Relaxed structures: HfPt3S8

Biaxial strain was applied to HfPt3S8 in the (0001) plane. Positive strain is tensile. Indices refer to the conventional cell of the ordered crystal (P-3m1). The atoms and the rest of the lattice relaxed, so that the only stress is the imposed one.

HfPt3S8 (P-3m1), relaxed in HSE06+D3(BJ) (our DFT code):
{"group": "P-3m1", "cell": {"a": 3.54, "c": 20.003}, "sites": [["Hf", "1b", 0, 0, 0.5], ["Pt", "1a", 0, 0, 0], ["Pt", "2c", 0, 0, 0.2335], ["S", "2d", "1/3", "2/3", 0.0597], ["S", "2d", "1/3", "2/3", 0.2936], ["S", "2d", "1/3", "2/3", 0.5734], ["S", "2d", "1/3", "2/3", 0.826]]}

HfPt3S8 (P-3m1), relaxed in optB88-vdW (CP2K):
{"group": "P-3m1", "cell": {"a": 3.603, "c": 21.333}, "sites": [["Hf", "1b", 0, 0, 0.5], ["Pt", "1a", 0, 0, 0], ["Pt", "2c", 0, 0, 0.2387], ["S", "2d", "1/3", "2/3", 0.0582], ["S", "2d", "1/3", "2/3", 0.2972], ["S", "2d", "1/3", "2/3", 0.5685], ["S", "2d", "1/3", "2/3", 0.8193]]}

HfPt3S8 (P-3m1), -3% biaxial strain in the (0001) plane, relaxed in r2SCAN+D3(BJ) (our DFT code):
{"group": "P-3m1", "cell": {"a": 3.459, "c": 22.181}, "sites": [["Hf", "1b", 0, 0, 0.5], ["Pt", "1a", 0, 0, 0], ["Pt", "2c", 0, 0, 0.2426], ["S", "2d", "1/3", "2/3", 0.0575], ["S", "2d", "1/3", "2/3", 0.3002], ["S", "2d", "1/3", "2/3", 0.5681], ["S", "2d", "1/3", "2/3", 0.8148]]}

HfPt3S8 (P-3m1), -3% biaxial strain in the (0001) plane, relaxed in rVV10 (our DFT code):
{"group": "P-3m1", "cell": {"a": 3.522, "c": 21.981}, "sites": [["Hf", "1b", 0, 0, 0.5], ["Pt", "1a", 0, 0, 0], ["Pt", "2c", 0, 0, 0.2415], ["S", "2d", "1/3", "2/3", 0.059], ["S", "2d", "1/3", "2/3", 0.3007], ["S", "2d", "1/3", "2/3", 0.5692], ["S", "2d", "1/3", "2/3", 0.8174]]}

HfPt3S8 (P-3m1), -3% biaxial strain in the (0001) plane, relaxed in HSE06+D3(BJ) (our DFT code):
{"group": "P-3m1", "cell": {"a": 3.434, "c": 20.929}, "sites": [["Hf", "1b", 0, 0, 0.5], ["Pt", "1a", 0, 0, 0], ["Pt", "2c", 0, 0, 0.2393], ["S", "2d", "1/3", "2/3", 0.06], ["S", "2d", "1/3", "2/3", 0.2997], ["S", "2d", "1/3", "2/3", 0.5723], ["S", "2d", "1/3", "2/3", 0.8205]]}

HfPt3S8 (P-3m1), -3% biaxial strain in the (0001) plane, relaxed in optB88-vdW (CP2K):
{"group": "P-3m1", "cell": {"a": 3.495, "c": 22.242}, "sites": [["Hf", "1b", 0, 0, 0.5], ["Pt", "1a", 0, 0, 0], ["Pt", "2c", 0, 0, 0.2432], ["S", "2d", "1/3", "2/3", 0.0585], ["S", "2d", "1/3", "2/3", 0.3019], ["S", "2d", "1/3", "2/3", 0.5678], ["S", "2d", "1/3", "2/3", 0.8152]]}

HfPt3S8 (P-3m1), -1.5% biaxial strain in the (0001) plane, relaxed in r2SCAN+D3(BJ) (our DFT code):
{"group": "P-3m1", "cell": {"a": 3.513, "c": 21.703}, "sites": [["Hf", "1b", 0, 0, 0.5], ["Pt", "1a", 0, 0, 0], ["Pt", "2c", 0, 0, 0.2399], ["S", "2d", "1/3", "2/3", 0.0573], ["S", "2d", "1/3", "2/3", 0.2975], ["S", "2d", "1/3", "2/3", 0.5685], ["S", "2d", "1/3", "2/3", 0.8172]]}

HfPt3S8 (P-3m1), -1.5% biaxial strain in the (0001) plane, relaxed in rVV10 (our DFT code):
{"group": "P-3m1", "cell": {"a": 3.576, "c": 21.529}, "sites": [["Hf", "1b", 0, 0, 0.5], ["Pt", "1a", 0, 0, 0], ["Pt", "2c", 0, 0, 0.2394], ["S", "2d", "1/3", "2/3", 0.0589], ["S", "2d", "1/3", "2/3", 0.2985], ["S", "2d", "1/3", "2/3", 0.5695], ["S", "2d", "1/3", "2/3", 0.8193]]}

HfPt3S8 (P-3m1), -1.5% biaxial strain in the (0001) plane, relaxed in HSE06+D3(BJ) (our DFT code):
{"group": "P-3m1", "cell": {"a": 3.487, "c": 20.43}, "sites": [["Hf", "1b", 0, 0, 0.5], ["Pt", "1a", 0, 0, 0], ["Pt", "2c", 0, 0, 0.236], ["S", "2d", "1/3", "2/3", 0.0599], ["S", "2d", "1/3", "2/3", 0.2963], ["S", "2d", "1/3", "2/3", 0.573], ["S", "2d", "1/3", "2/3", 0.8237]]}

HfPt3S8 (P-3m1), -1.5% biaxial strain in the (0001) plane, relaxed in optB88-vdW (CP2K):
{"group": "P-3m1", "cell": {"a": 3.549, "c": 21.778}, "sites": [["Hf", "1b", 0, 0, 0.5], ["Pt", "1a", 0, 0, 0], ["Pt", "2c", 0, 0, 0.2408], ["S", "2d", "1/3", "2/3", 0.0584], ["S", "2d", "1/3", "2/3", 0.2994], ["S", "2d", "1/3", "2/3", 0.5682], ["S", "2d", "1/3", "2/3", 0.8174]]}

HfPt3S8 (P-3m1), +1.5% biaxial strain in the (0001) plane, relaxed in r2SCAN+D3(BJ) (our DFT code):
{"group": "P-3m1", "cell": {"a": 3.62, "c": 20.783}, "sites": [["Hf", "1b", 0, 0, 0.5], ["Pt", "1a", 0, 0, 0], ["Pt", "2c", 0, 0, 0.2349], ["S", "2d", "1/3", "2/3", 0.057], ["S", "2d", "1/3", "2/3", 0.2923], ["S", "2d", "1/3", "2/3", 0.5693], ["S", "2d", "1/3", "2/3", 0.8219]]}

HfPt3S8 (P-3m1), +1.5% biaxial strain in the (0001) plane, relaxed in rVV10 (our DFT code):
{"group": "P-3m1", "cell": {"a": 3.685, "c": 20.715}, "sites": [["Hf", "1b", 0, 0, 0.5], ["Pt", "1a", 0, 0, 0], ["Pt", "2c", 0, 0, 0.2361], ["S", "2d", "1/3", "2/3", 0.0585], ["S", "2d", "1/3", "2/3", 0.2948], ["S", "2d", "1/3", "2/3", 0.5699], ["S", "2d", "1/3", "2/3", 0.8221]]}

HfPt3S8 (P-3m1), +1.5% biaxial strain in the (0001) plane, relaxed in HSE06+D3(BJ) (our DFT code):
{"group": "P-3m1", "cell": {"a": 3.594, "c": 19.636}, "sites": [["Hf", "1b", 0, 0, 0.5], ["Pt", "1a", 0, 0, 0], ["Pt", "2c", 0, 0, 0.2318], ["S", "2d", "1/3", "2/3", 0.0593], ["S", "2d", "1/3", "2/3", 0.2915], ["S", "2d", "1/3", "2/3", 0.5736], ["S", "2d", "1/3", "2/3", 0.8274]]}

HfPt3S8 (P-3m1), +1.5% biaxial strain in the (0001) plane, relaxed in optB88-vdW (CP2K):
{"group": "P-3m1", "cell": {"a": 3.657, "c": 20.927}, "sites": [["Hf", "1b", 0, 0, 0.5], ["Pt", "1a", 0, 0, 0], ["Pt", "2c", 0, 0, 0.2374], ["S", "2d", "1/3", "2/3", 0.0581], ["S", "2d", "1/3", "2/3", 0.2957], ["S", "2d", "1/3", "2/3", 0.5687], ["S", "2d", "1/3", "2/3", 0.8205]]}

HfPt3S8 (P-3m1), +3% biaxial strain in the (0001) plane, relaxed in r2SCAN+D3(BJ) (our DFT code):
{"group": "P-3m1", "cell": {"a": 3.673, "c": 20.376}, "sites": [["Hf", "1b", 0, 0, 0.5], ["Pt", "1a", 0, 0, 0], ["Pt", "2c", 0, 0, 0.2331], ["S", "2d", "1/3", "2/3", 0.0568], ["S", "2d", "1/3", "2/3", 0.2903], ["S", "2d", "1/3", "2/3", 0.5695], ["S", "2d", "1/3", "2/3", 0.8234]]}

HfPt3S8 (P-3m1), +3% biaxial strain in the (0001) plane, relaxed in rVV10 (our DFT code):
{"group": "P-3m1", "cell": {"a": 3.739, "c": 20.353}, "sites": [["Hf", "1b", 0, 0, 0.5], ["Pt", "1a", 0, 0, 0], ["Pt", "2c", 0, 0, 0.2351], ["S", "2d", "1/3", "2/3", 0.0582], ["S", "2d", "1/3", "2/3", 0.2934], ["S", "2d", "1/3", "2/3", 0.5699], ["S", "2d", "1/3", "2/3", 0.8228]]}

HfPt3S8 (P-3m1), +3% biaxial strain in the (0001) plane, relaxed in HSE06+D3(BJ) (our DFT code):
{"group": "P-3m1", "cell": {"a": 3.647, "c": 19.314}, "sites": [["Hf", "1b", 0, 0, 0.5], ["Pt", "1a", 0, 0, 0], ["Pt", "2c", 0, 0, 0.2307], ["S", "2d", "1/3", "2/3", 0.0589], ["S", "2d", "1/3", "2/3", 0.2899], ["S", "2d", "1/3", "2/3", 0.5735], ["S", "2d", "1/3", "2/3", 0.828]]}

HfPt3S8 (P-3m1), +3% biaxial strain in the (0001) plane, relaxed in optB88-vdW (CP2K):
{"group": "P-3m1", "cell": {"a": 3.711, "c": 20.534}, "sites": [["Hf", "1b", 0, 0, 0.5], ["Pt", "1a", 0, 0, 0], ["Pt", "2c", 0, 0, 0.2357], ["S", "2d", "1/3", "2/3", 0.0579], ["S", "2d", "1/3", "2/3", 0.2938], ["S", "2d", "1/3", "2/3", 0.5688], ["S", "2d", "1/3", "2/3", 0.8219]]}

HfPt3S8 (P-3m1), +3% biaxial strain in the (0001) plane, other dimensions held, relaxed in r2SCAN+D3(BJ) (our DFT code):
{"group": "P-3m1", "cell": {"a": 3.673, "c": 21.234}, "sites": [["Hf", "1b", 0, 0, 0.5], ["Pt", "1a", 0, 0, 0], ["Pt", "2c", 0, 0, 0.2336], ["S", "2d", "1/3", "2/3", 0.0548], ["S", "2d", "1/3", "2/3", 0.2887], ["S", "2d", "1/3", "2/3", 0.5669], ["S", "2d", "1/3", "2/3", 0.821]]}

HfPt3S8 (P-3m1), +3% biaxial strain in the (0001) plane, other dimensions held, relaxed in rVV10 (our DFT code):
{"group": "P-3m1", "cell": {"a": 3.739, "c": 21.105}, "sites": [["Hf", "1b", 0, 0, 0.5], ["Pt", "1a", 0, 0, 0], ["Pt", "2c", 0, 0, 0.2348], ["S", "2d", "1/3", "2/3", 0.0564], ["S", "2d", "1/3", "2/3", 0.2914], ["S", "2d", "1/3", "2/3", 0.5677], ["S", "2d", "1/3", "2/3", 0.8214]]}

HfPt3S8 (P-3m1), +3% biaxial strain in the (0001) plane, other dimensions held, relaxed in HSE06+D3(BJ) (our DFT code):
{"group": "P-3m1", "cell": {"a": 3.647, "c": 19.995}, "sites": [["Hf", "1b", 0, 0, 0.5], ["Pt", "1a", 0, 0, 0], ["Pt", "2c", 0, 0, 0.2308], ["S", "2d", "1/3", "2/3", 0.0572], ["S", "2d", "1/3", "2/3", 0.2884], ["S", "2d", "1/3", "2/3", 0.5714], ["S", "2d", "1/3", "2/3", 0.8262]]}

HfPt3S8 (P-3m1), +3% biaxial strain in the (0001) plane, other dimensions held, relaxed in optB88-vdW (CP2K):
{"group": "P-3m1", "cell": {"a": 3.711, "c": 21.334}, "sites": [["Hf", "1b", 0, 0, 0.5], ["Pt", "1a", 0, 0, 0], ["Pt", "2c", 0, 0, 0.2371], ["S", "2d", "1/3", "2/3", 0.056], ["S", "2d", "1/3", "2/3", 0.2933], ["S", "2d", "1/3", "2/3", 0.5665], ["S", "2d", "1/3", "2/3", 0.8187]]}
